Relaxed structures: Pb3SSeTe

Films of Pb3SSeTe with (11-20) faces were cut to different thicknesses. Each has the bulk's composition, and bare surfaces. The in-plane lattice was held at the bulk's, and all atoms relaxed.

The (11-20) surface of Pb3SSeTe (P3m1), 4.3 Å film, relaxed in LDA (GPAW):
12
Lattice="10.5218 0 0 0 7.4431 0 0 0 15.1486" pbc="T T F"
Te 8.814 1.266 6.436
Pb 3.46 1.146 6.525
Pb 0.108 3.924 6.598
Pb 6.945 6.086 6.671
Se 5.173 3.653 6.771
S 1.805 6.254 7.037
S 1.805 2.533 8.112
Se 5.173 7.375 8.378
Pb 6.945 2.364 8.477
Pb 0.108 0.203 8.551
Pb 3.46 4.867 8.623
Te 8.814 4.988 8.712

The (11-20) surface of Pb3SSeTe (P3m1), 6.4 Å film, relaxed in LDA (GPAW):
18
Lattice="10.5218 0 0 0 7.4431 0 0 0 17.2972" pbc="T T F"
Te 8.9 1.389 6.384
Pb 0.146 3.575 6.643
Se 5.299 3.828 6.63
Pb 6.721 6.037 6.569
Pb 3.311 1.043 6.66
S 1.895 6.41 6.752
Se 5.212 0.027 8.649
Pb 0.115 0.054 8.649
S 1.843 2.473 8.649
Pb 6.969 2.466 8.649
Pb 3.43 4.931 8.649
Te 8.802 5.028 8.649
S 1.895 6.41 10.545
Pb 3.311 1.043 10.638
Pb 0.146 3.575 10.655
Se 5.299 3.828 10.667
Pb 6.721 6.037 10.728
Te 8.9 1.389 10.914

The (11-20) surface of Pb3SSeTe (P3m1), 8.6 Å film, relaxed in LDA (GPAW):
24
Lattice="10.5218 0 0 0 7.4431 0 0 0 19.4458" pbc="T T F"
Te 8.83 1.241 6.341
Se 5.109 3.708 6.6
Pb 0.259 3.81 6.607
Pb 6.845 6.158 6.554
Pb 3.425 1.21 6.675
S 1.836 6.206 6.803
Pb 0.133 0.086 8.441
Pb 6.928 2.431 8.356
S 1.789 2.505 8.416
Pb 3.462 4.928 8.548
Te 8.773 4.986 8.515
Se 5.219 7.39 8.483
Pb 3.462 1.206 10.898
Te 8.773 1.264 10.931
Se 5.219 3.669 10.963
Pb 0.133 3.808 11.005
S 1.789 6.226 11.029
Pb 6.928 6.153 11.089
S 1.836 2.485 12.643
Pb 0.259 0.088 12.839
Pb 3.425 4.931 12.77
Se 5.109 7.429 12.845
Pb 6.845 2.437 12.892
Te 8.83 4.962 13.105
